Relaxed structures from a DFT study of S on As's site in BAs (F-43m)

They can include metastable forms, forms that only their symmetry keeps from distorting, and reference structures, such as a clean host or a free molecule. Many lattices were held, and may come from another functional.

A supercell with the defect (31 As, 32 B and 1 S atoms, charge +1), relaxed in r2SCAN:
64
Lattice="0 9.573 0 -9.573 0 0 0 0 9.573" pbc="T T T"
B -9.551 0.022 0.023
B -4.782 -0.001 0
B -7.202 2.371 0.023
B -2.398 2.394 0
B -0.001 4.791 0
B -7.179 7.175 0
S -8.376 1.196 1.197
As -3.59 1.197 1.197
As -5.99 3.583 1.211
As -1.19 3.583 1.182
As -8.376 5.983 1.197
As -3.59 5.983 1.197
As -5.99 8.383 1.182
As -1.19 8.383 1.211
B -7.202 0.022 2.371
B -2.398 -0.001 2.394
B -9.551 2.371 2.371
B -4.782 2.394 2.394
B -7.179 4.791 2.394
B -2.387 4.781 2.399
B -4.792 7.186 2.399
B -0.001 7.175 2.394
As -5.99 1.211 3.584
As -1.19 1.182 3.584
As -8.362 3.583 3.584
As -3.589 3.591 3.591
As -5.982 5.984 3.591
As -1.198 5.982 3.591
As -8.391 8.383 3.584
As -3.591 8.375 3.591
B -0.001 -0.001 4.791
B -7.179 2.394 4.791
B -2.387 2.399 4.781
B -4.785 4.788 4.788
B -0.006 4.781 4.781
B -7.174 7.186 4.781
B -2.395 7.178 4.788
B -4.792 9.567 4.781
As -8.376 1.197 5.983
As -3.59 1.197 5.983
As -5.982 3.591 5.984
As -1.198 3.591 5.982
As -8.376 5.983 5.983
As -3.59 5.983 5.983
As -5.982 8.375 5.982
As -1.198 8.375 5.984
B -7.179 -0.001 7.175
B -4.792 2.399 7.186
B -0.001 2.394 7.175
B -7.174 4.781 7.186
B -2.395 4.788 7.178
B -4.785 7.178 7.178
B -0.006 7.186 7.186
B -2.387 9.567 7.186
As -5.99 1.182 8.383
As -1.19 1.211 8.383
As -8.391 3.583 8.383
As -3.591 3.591 8.375
As -5.982 5.982 8.375
As -1.198 5.984 8.375
As -8.362 8.383 8.383
As -3.589 8.375 8.375
B -4.792 4.781 9.567
B -2.387 7.186 9.567

A supercell with the defect (107 As, 108 B and 1 S atoms, charge +1), relaxed in r2SCAN:
216
Lattice="0 14.3596 0 -14.3596 0 0 0 0 14.3596" pbc="T T T"
B -14.335 0.025 0.025
B -9.568 0 -0.001
B -4.787 0 0
B -11.99 2.369 0.024
B -7.179 2.394 -0.001
B -2.398 2.394 0
B -4.786 4.786 0
B 0 4.792 -0.001
B -11.966 7.181 -0.001
B -7.182 7.178 -0.001
B -2.392 7.18 0
B -9.573 9.573 0
B -4.784 9.576 -0.001
B 0 9.572 0
B -11.966 11.962 0
B -7.18 11.967 0
S -13.162 1.197 1.196
As -8.373 1.197 1.197
As -3.593 1.196 1.197
As -10.777 3.582 1.211
As -5.983 3.59 1.197
As -1.189 3.582 1.182
As -13.163 5.986 1.197
As -8.382 5.978 1.199
As -3.585 5.978 1.195
As -10.77 8.376 1.197
As -5.983 8.376 1.197
As -1.197 8.376 1.197
As -13.163 10.766 1.197
As -8.382 10.775 1.195
As -3.585 10.774 1.199
As -10.778 13.171 1.182
As -5.983 13.162 1.197
As -1.189 13.17 1.212
B -11.991 0.025 2.369
B -7.179 0 2.393
B -2.398 -0.001 2.394
B -14.335 2.368 2.369
B -9.568 2.394 2.393
B -4.787 2.393 2.393
B -11.966 4.792 2.393
B -7.179 4.786 2.393
B -2.384 4.778 2.399
B -9.573 7.18 2.393
B -4.784 7.177 2.394
B 0 7.181 2.393
B -11.966 9.572 2.393
B -7.182 9.576 2.394
B -2.393 9.573 2.393
B -9.582 11.975 2.399
B -4.787 11.967 2.393
B -0.001 11.961 2.394
As -10.778 1.211 3.582
As -5.983 1.196 3.59
As -1.189 1.181 3.583
As -13.149 3.582 3.582
As -8.374 3.592 3.592
As -3.59 3.589 3.589
As -10.768 5.985 3.592
As -5.983 5.983 3.59
As -1.196 5.982 3.589
As -13.163 8.376 3.59
As -8.377 8.376 3.59
As -3.59 8.376 3.59
As -10.771 10.77 3.589
As -5.984 10.769 3.59
As -1.199 10.767 3.593
As -13.178 13.17 3.583
As -8.377 13.164 3.589
As -3.593 13.16 3.593
B -4.787 0 4.786
B 0 0 4.792
B -11.966 2.394 4.791
B -7.18 2.393 4.786
B -2.385 2.399 4.778
B -9.572 4.788 4.787
B -4.786 4.787 4.786
B -0.005 4.778 4.778
B -11.966 7.18 4.786
B -7.179 7.18 4.786
B -2.393 7.179 4.786
B -9.573 9.574 4.786
B -4.787 9.573 4.786
B 0 9.573 4.786
B -11.961 11.975 4.778
B -7.18 11.966 4.786
B -2.394 11.965 4.787
B -9.582 14.354 4.778
As -13.163 1.196 5.986
As -8.382 1.198 5.978
As -3.585 1.194 5.978
As -10.768 3.592 5.986
As -5.983 3.589 5.983
As -1.196 3.589 5.983
As -13.162 5.978 5.978
As -8.376 5.984 5.984
As -3.59 5.983 5.984
As -10.77 8.376 5.983
As -5.983 8.376 5.984
As -1.197 8.376 5.983
As -13.165 10.774 5.978
As -8.377 10.769 5.984
As -3.591 10.768 5.985
As -10.771 13.164 5.983
As -5.984 13.163 5.984
As -1.199 13.16 5.986
B -11.966 0 7.18
B -7.182 0 7.177
B -2.393 0 7.18
B -9.573 2.393 7.179
B -4.784 2.394 7.177
B 0 2.393 7.18
B -11.966 4.786 7.179
B -7.179 4.787 7.18
B -2.393 4.787 7.179
B -9.573 7.181 7.18
B -4.786 7.18 7.18
B 0 7.177 7.177
B -11.965 9.576 7.177
B -7.179 9.573 7.18
B -2.393 9.573 7.18
B -9.573 11.966 7.179
B -4.787 11.966 7.18
B 0 11.967 7.18
As -10.77 1.196 8.376
As -5.983 1.196 8.377
As -1.197 1.196 8.377
As -13.163 3.59 8.376
As -8.377 3.59 8.377
As -3.59 3.589 8.376
As -10.77 5.983 8.377
As -5.983 5.983 8.377
As -1.197 5.983 8.376
As -13.163 8.376 8.377
As -8.376 8.376 8.377
As -3.59 8.376 8.377
As -10.77 10.77 8.376
As -5.983 10.769 8.377
As -1.197 10.769 8.377
As -13.163 13.162 8.377
As -8.377 13.163 8.376
As -3.59 13.163 8.377
B -9.573 0.001 9.573
B -4.784 0 9.576
B 0 0 9.572
B -11.966 2.394 9.572
B -7.182 2.394 9.575
B -2.393 2.393 9.573
B -9.572 4.787 9.573
B -4.787 4.787 9.572
B 0.001 4.786 9.573
B -11.965 7.178 9.575
B -7.179 7.18 9.572
B -2.393 7.18 9.572
B -9.573 9.573 9.572
B -4.786 9.573 9.573
B 0 9.576 9.576
B -11.966 11.967 9.573
B -7.179 11.967 9.572
B -2.393 11.966 9.574
As -13.163 1.197 10.767
As -8.382 1.195 10.775
As -3.585 1.198 10.775
As -10.77 3.589 10.77
As -5.983 3.59 10.77
As -1.199 3.592 10.767
As -13.165 5.978 10.775
As -8.376 5.983 10.769
As -3.591 5.984 10.769
As -10.77 8.376 10.77
As -5.983 8.376 10.77
As -1.197 8.376 10.77
As -13.162 10.775 10.775
As -8.376 10.769 10.769
As -3.59 10.769 10.77
As -10.768 13.161 10.767
As -5.983 13.163 10.77
As -1.196 13.164 10.77
B -11.966 0 11.961
B -7.179 0.001 11.967
B -9.581 2.399 11.974
B -4.786 2.393 11.967
B 0 2.394 11.961
B -11.96 4.779 11.974
B -7.18 4.787 11.966
B -2.394 4.788 11.965
B -9.572 7.18 11.966
B -4.787 7.181 11.966
B 0.001 7.18 11.967
B -11.966 9.573 11.967
B -7.179 9.573 11.966
B -2.393 9.574 11.966
B -9.572 11.966 11.965
B -4.786 11.966 11.966
B -0.005 11.975 11.975
B -2.384 14.354 11.975
As -10.777 1.182 13.171
As -5.983 1.196 13.163
As -1.189 1.211 13.171
As -13.177 3.582 13.171
As -8.376 3.589 13.164
As -3.592 3.592 13.161
As -10.77 5.983 13.164
As -5.983 5.983 13.163
As -1.199 5.985 13.161
As -13.163 8.376 13.163
As -8.377 8.376 13.163
As -3.59 8.376 13.163
As -10.768 10.767 13.161
As -5.983 10.77 13.163
As -1.196 10.77 13.164
As -13.149 13.171 13.171
As -8.374 13.161 13.161
As -3.59 13.164 13.164
B -9.581 4.779 14.353
B -2.385 11.975 14.354

A supercell with the defect (31 As, 32 B and 1 S atoms, charge +1), relaxed in HSE06 with r2SCAN's correction to the forces for the k-mesh:
64
Lattice="0 9.5368 0 -9.5368 0 0 0 0 9.5368" pbc="T T T"
B -9.508 0.029 0.026
B -7.179 2.358 0.027
S -8.346 1.19 1.194
As -3.577 1.191 1.193
As -5.969 3.568 1.208
As -1.186 3.568 1.179
As -8.346 5.959 1.193
As -3.577 5.959 1.193
As -5.968 8.351 1.179
As -1.186 8.351 1.207
B -7.179 0.029 2.355
B -2.387 0.001 2.384
B -9.508 2.358 2.356
B -4.763 2.386 2.384
B -7.151 4.774 2.384
B -2.377 4.763 2.389
B 0.001 7.149 2.384
B -4.774 7.16 2.389
As -5.968 1.206 3.57
As -1.186 1.177 3.57
As -8.331 3.568 3.57
As -3.576 3.577 3.579
As -5.96 5.96 3.579
As -1.194 5.959 3.578
As -3.578 8.342 3.578
As -8.36 8.351 3.57
B 0.001 0.001 4.772
B -7.151 2.386 4.772
B -2.377 2.391 4.761
B -4.766 4.771 4.769
B -0.005 4.763 4.761
B -7.146 7.16 4.761
B -2.384 7.152 4.769
B -4.774 9.532 4.761
As -8.346 1.191 5.962
As -3.577 1.191 5.962
As -5.96 3.577 5.963
As -1.195 3.577 5.961
As -8.346 5.959 5.962
As -3.577 5.96 5.961
As -5.96 8.342 5.961
As -1.194 8.342 5.962
B -7.151 0 7.147
B 0 2.386 7.147
B -4.774 2.391 7.158
B -7.146 4.763 7.158
B -2.385 4.771 7.15
B -4.766 7.152 7.15
B -0.005 7.16 7.158
B -2.377 9.532 7.158
As -3.578 3.577 8.344
As -5.96 5.958 8.344
As -1.195 5.96 8.344
As -3.576 8.342 8.344
As -5.969 1.177 8.353
As -1.186 1.206 8.353
As -8.36 3.568 8.353
As -8.331 8.351 8.353
B -4.763 0 9.535
B -2.388 2.386 9.535
B -4.774 4.763 9.53
B 0 4.774 9.535
B -7.151 7.149 9.535
B -2.377 7.16 9.53

A supercell with the defect (31 As, 32 B and 1 S atoms, charge +1), relaxed in PBEsol with r2SCAN's correction to the forces for the k-mesh:
64
Lattice="0 9.5552 0 -9.5552 0 0 0 0 9.5552" pbc="T T T"
B -9.522 0.033 0.031
B -7.198 2.357 0.031
S -8.362 1.193 1.196
As -3.584 1.193 1.195
As -5.981 3.574 1.21
As -1.187 3.574 1.181
As -8.362 5.971 1.195
As -3.584 5.971 1.195
As -5.981 8.368 1.181
As -1.187 8.368 1.21
B -7.197 0.033 2.356
B -2.393 0 2.388
B -9.522 2.358 2.356
B -4.772 2.39 2.388
B -7.165 4.783 2.388
B -2.381 4.771 2.393
B -4.784 7.174 2.393
B 0 7.163 2.388
As -5.981 1.208 3.576
As -1.188 1.179 3.576
As -8.347 3.574 3.576
As -3.583 3.584 3.586
As -5.971 5.972 3.586
As -1.197 5.97 3.586
As -8.376 8.368 3.576
As -3.585 8.358 3.586
B 0 0 4.781
B -7.165 2.39 4.781
B -2.381 2.395 4.77
B -4.775 4.78 4.778
B -0.005 4.771 4.769
B -7.16 7.174 4.77
B -2.389 7.166 4.778
B -4.784 9.551 4.769
As -8.362 1.193 5.973
As -3.584 1.193 5.973
As -5.971 3.584 5.974
As -1.197 3.584 5.972
As -8.362 5.971 5.973
As -3.584 5.971 5.973
As -5.971 8.358 5.972
As -1.197 8.358 5.974
B -7.165 0 7.161
B -4.784 2.395 7.172
B 0 2.39 7.161
B -7.16 4.771 7.172
B -2.389 4.78 7.164
B -4.775 7.166 7.164
B -0.005 7.174 7.173
B -2.381 9.551 7.173
As -5.981 1.179 8.37
As -1.187 1.208 8.37
As -8.376 3.574 8.37
As -3.585 3.584 8.36
As -5.971 5.97 8.36
As -1.197 5.972 8.36
As -8.347 8.368 8.37
As -3.583 8.358 8.36
B -4.784 4.771 9.549
B -2.381 7.174 9.549
B -4.772 0 9.554
B -2.393 2.39 9.554
B 0 4.783 9.554
B -7.165 7.163 9.554
